Relaxed structures: MgCdZnSe3

One point defect at a time was put into MgCdZnSe3: Mg vacancy; Zn vacancy. The perfect cell has 54 atoms. Its lattice was held, and the atoms relaxed.

MgCdZnSe3 (P3m1), relaxed in r2SCAN:
{"group": "P3m1", "cell": {"a": 4.178, "c": 10.279}, "sites": [["Cd", "1b", "1/3", "2/3", 0.6676], ["Mg", "1a", 0, 0, 0.3269], ["Se", "1a", 0, 0, 0.0758], ["Se", "1b", "1/3", "2/3", 0.4102], ["Se", "1c", "2/3", "1/3", 0.7657], ["Zn", "1c", "2/3", "1/3", 0.0038]]}

A neutral Mg vacancy in MgCdZnSe3 (P3m1), 54-atom cell, spin-polarized, relaxed in r2SCAN:
{"group": "R3m", "cell": {"a": 12.535, "c": 30.836}, "sites": [["Cd", "9b", 0.1091, 0.5546, 0.5549], ["Cd", "9b", 0.11, 0.22, 0.2257], ["Cd", "9b", 0.111, 0.2221, 0.5556], ["Mg", "3a", 0, 0, 0.0012], ["Mg", "3a", 0, 0, 0.6682], ["Mg", "18c", 0.0012, 0.3292, 0.3344], ["Se", "3a", 0, 0, 0.0851], ["Se", "3a", 0, 0, 0.4222], ["Se", "3a", 0, 0, 0.7522], ["Se", "9b", 0.1056, 0.2112, 0.3094], ["Se", "9b", 0.1102, 0.5551, 0.3077], ["Se", "9b", 0.1111, 0.5555, 0.6405], ["Se", "9b", 0.2198, 0.1099, 0.1889], ["Se", "9b", 0.2212, 0.4424, 0.1893], ["Se", "9b", 0.2221, 0.4443, 0.5222], ["Se", "18c", 0.0004, 0.3336, 0.7521], ["Zn", "9b", 0.2215, 0.4429, 0.1092], ["Zn", "9b", 0.2216, 0.1108, 0.1095], ["Zn", "9b", 0.2219, 0.4438, 0.4427]]}

A neutral Mg vacancy in MgCdZnSe3 (P3m1), 54-atom cell, spin-polarized, relaxed in PBEsol:
{"group": "R3m", "cell": {"a": 12.471, "c": 30.654}, "sites": [["Cd", "9b", 0.2205, 0.1103, 0.7738], ["Cd", "9b", 0.2211, 0.4422, 0.7786], ["Cd", "9b", 0.2216, 0.1108, 0.4445], ["Mg", "3a", 0, 0, 0.3319], ["Mg", "3a", 0, 0, 0.9989], ["Mg", "18c", 0.0079, 0.3387, 0.3326], ["Se", "3a", 0, 0, 0.2474], ["Se", "3a", 0, 0, 0.5801], ["Se", "3a", 0, 0, 0.9145], ["Se", "9b", 0.1085, 0.5542, 0.1438], ["Se", "9b", 0.1096, 0.2192, 0.8108], ["Se", "9b", 0.1108, 0.5554, 0.811], ["Se", "9b", 0.2025, 0.1013, 0.6902], ["Se", "9b", 0.2215, 0.443, 0.0259], ["Se", "9b", 0.2219, 0.4438, 0.6933], ["Se", "18c", 0.0004, 0.3334, 0.5809], ["Zn", "9b", 0.1102, 0.5551, 0.8907], ["Zn", "9b", 0.1104, 0.2207, 0.5575], ["Zn", "9b", 0.111, 0.2219, 0.8906]]}

A neutral Zn vacancy in MgCdZnSe3 (P3m1), 54-atom cell, spin-polarized, relaxed in r2SCAN:
{"group": "R3m", "cell": {"a": 12.535, "c": 30.836}, "sites": [["Cd", "9b", 0.2065, 0.1033, 0.1079], ["Cd", "9b", 0.2217, 0.4435, 0.1113], ["Cd", "9b", 0.2219, 0.1109, 0.7792], ["Mg", "9b", 0.1079, 0.554, 0.558], ["Mg", "9b", 0.1104, 0.2207, 0.2238], ["Mg", "9b", 0.1111, 0.2221, 0.5589], ["Se", "3a", 0, 0, 0.0647], ["Se", "3a", 0, 0, 0.412], ["Se", "3a", 0, 0, 0.7457], ["Se", "9b", 0.0948, 0.5474, 0.6409], ["Se", "9b", 0.1105, 0.2209, 0.308], ["Se", "9b", 0.1109, 0.5555, 0.3094], ["Se", "9b", 0.2202, 0.1101, 0.1941], ["Se", "9b", 0.2221, 0.111, 0.5306], ["Se", "9b", 0.2222, 0.1111, 0.8646], ["Se", "18c", 0.0003, 0.3347, 0.4123], ["Zn", "3a", 0, 0, 0.3325], ["Zn", "3a", 0, 0, 0.6659], ["Zn", "18c", 0.0023, 0.3352, 0.9994]]}

A neutral Zn vacancy in MgCdZnSe3 (P3m1), 54-atom cell, spin-polarized, relaxed in PBEsol (doubtful):
{"group": "R3m", "cell": {"a": 12.471, "c": 30.654}, "sites": [["Cd", "9b", 0.1019, 0.2039, 0.8923], ["Cd", "9b", 0.1096, 0.5548, 0.2222], ["Cd", "9b", 0.111, 0.2219, 0.2208], ["Mg", "9b", 0.2203, 0.4405, 0.7746], ["Mg", "9b", 0.2204, 0.1102, 0.7761], ["Mg", "9b", 0.2222, 0.4444, 0.1077], ["Se", "3a", 0, 0, 0.2542], ["Se", "3a", 0, 0, 0.5877], ["Se", "3a", 0, 0, 0.9375], ["Se", "9b", 0.11, 0.22, 0.8066], ["Se", "9b", 0.1109, 0.2218, 0.1358], ["Se", "9b", 0.1111, 0.5555, 0.1366], ["Se", "9b", 0.2171, 0.4343, 0.6912], ["Se", "9b", 0.221, 0.1105, 0.6913], ["Se", "9b", 0.222, 0.4439, 0.0234], ["Se", "18c", 0.0001, 0.3352, 0.5877], ["Zn", "3a", 0, 0, 0.3341], ["Zn", "3a", 0, 0, 0.6673], ["Zn", "18c", 0.0012, 0.3367, 0.3342]]}
